Relaxed structures: Ti2HfCN2

Films of Ti2HfCN2 with (010) faces were cut to different thicknesses. Each has the bulk's composition, and bare surfaces. Indices refer to the conventional cell of the ordered crystal (Immm). The in-plane lattice was held at the bulk's, and all atoms relaxed.

Ti2HfCN2 (Immm), relaxed in r2SCAN (VASP):
{"group": "Immm", "cell": {"a": 3.087, "b": 4.423, "c": 9.234}, "sites": [["C", "2d", 0, 0.5, 0], ["Hf", "2a", 0, 0, 0], ["N", "4j", 0, 0.5, 0.3301], ["Ti", "4i", 0, 0, 0.3369]]}

The (010) surface of Ti2HfCN2 (Immm), 4.4 Å film, relaxed in r2SCAN (VASP):
12
Lattice="9.2343 0 0 0 3.0874 0 0 0 15.1953" pbc="T T F"
C 0 0 6.52
N 3.053 0 6.468
N 6.182 0 6.468
Hf 4.617 1.544 6.503
Ti 1.492 1.544 6.639
Ti 7.742 1.544 6.639
Ti 3.125 0 8.557
Ti 6.109 0 8.557
Hf 0 0 8.692
N 1.565 1.544 8.727
C 4.617 1.544 8.675
N 7.67 1.544 8.727

The (010) surface of Ti2HfCN2 (Immm), 4.4 Å film, relaxed in PBEsol (VASP):
12
Lattice="9.1701 0 0 0 3.0661 0 0 0 15.1953" pbc="T T F"
C 0 0 6.527
N 3.02 0 6.47
N 6.15 0 6.47
Hf 4.585 1.533 6.501
Ti 1.486 1.533 6.652
Ti 7.684 1.533 6.652
Ti 3.099 0 8.543
Ti 6.071 0 8.543
Hf 0 0 8.694
N 1.565 1.533 8.725
C 4.585 1.533 8.669
N 7.605 1.533 8.725

The (010) surface of Ti2HfCN2 (Immm), 6.6 Å film, relaxed in r2SCAN (VASP):
18
Lattice="9.2343 0 0 0 3.0874 0 0 0 17.3905" pbc="T T F"
C 0 0 6.437
N 3.067 0 6.474
N 6.168 0 6.474
Ti 1.506 1.544 6.64
Hf 4.617 1.544 6.561
Ti 7.728 1.544 6.64
Hf 0 0 8.695
Ti 3.085 0 8.695
Ti 6.149 0 8.695
N 1.566 1.544 8.695
C 4.617 1.544 8.695
N 7.668 1.544 8.695
Ti 1.506 1.544 10.751
Hf 4.617 1.544 10.829
Ti 7.728 1.544 10.751
N 3.067 0 10.916
N 6.168 0 10.916
C 0 0 10.954

The (010) surface of Ti2HfCN2 (Immm), 6.6 Å film, relaxed in PBEsol (VASP):
18
Lattice="9.1701 0 0 0 3.0661 0 0 0 17.3905" pbc="T T F"
C 0 0 6.451
N 3.034 0 6.49
N 6.136 0 6.49
Hf 4.585 1.533 6.572
Ti 1.503 1.533 6.66
Ti 7.667 1.533 6.66
Hf 0 0 8.695
Ti 3.061 0 8.695
Ti 6.11 0 8.695
N 1.561 1.533 8.695
C 4.585 1.533 8.695
N 7.609 1.533 8.695
Ti 1.503 1.533 10.73
Ti 7.667 1.533 10.73
Hf 4.585 1.533 10.818
C 0 0 10.94
N 3.034 0 10.9
N 6.136 0 10.9

The (010) surface of Ti2HfCN2 (Immm), 8.8 Å film, relaxed in r2SCAN (VASP):
24
Lattice="9.2343 0 0 0 3.0874 0 0 0 19.5858" pbc="T T F"
C 0 0 6.453
N 3.061 0 6.482
N 6.173 0 6.482
Hf 4.617 1.544 6.539
Ti 1.496 1.544 6.641
Ti 7.738 1.544 6.641
C 4.617 1.544 8.639
Hf 0 0 8.735
Ti 3.104 0 8.743
Ti 6.131 0 8.743
N 1.567 1.544 8.656
N 7.667 1.544 8.656
Ti 1.513 1.544 10.843
Ti 7.721 1.544 10.843
C 0 0 10.947
N 3.05 0 10.93
N 6.184 0 10.93
Hf 4.617 1.544 10.851
Ti 3.121 0 12.944
Ti 6.113 0 12.944
Hf 0 0 13.046
N 1.556 1.544 13.103
C 4.617 1.544 13.133
N 7.678 1.544 13.103

The (010) surface of Ti2HfCN2 (Immm), 8.8 Å film, relaxed in PBEsol (VASP):
24
Lattice="9.1701 0 0 0 3.0661 0 0 0 19.5858" pbc="T T F"
C 0 0 6.476
N 3.028 0 6.506
N 6.143 0 6.506
Hf 4.585 1.533 6.556
Ti 1.494 1.533 6.672
Ti 7.676 1.533 6.672
C 4.585 1.533 8.643
Hf 0 0 8.743
Ti 3.075 0 8.749
Ti 6.095 0 8.749
N 1.564 1.533 8.674
N 7.606 1.533 8.674
Ti 1.51 1.533 10.837
Hf 4.585 1.533 10.843
Ti 7.66 1.533 10.837
C 0 0 10.942
N 3.021 0 10.912
N 6.149 0 10.912
Ti 3.091 0 12.913
Ti 6.079 0 12.913
Hf 0 0 13.03
N 1.558 1.533 13.08
C 4.585 1.533 13.11
N 7.613 1.533 13.08
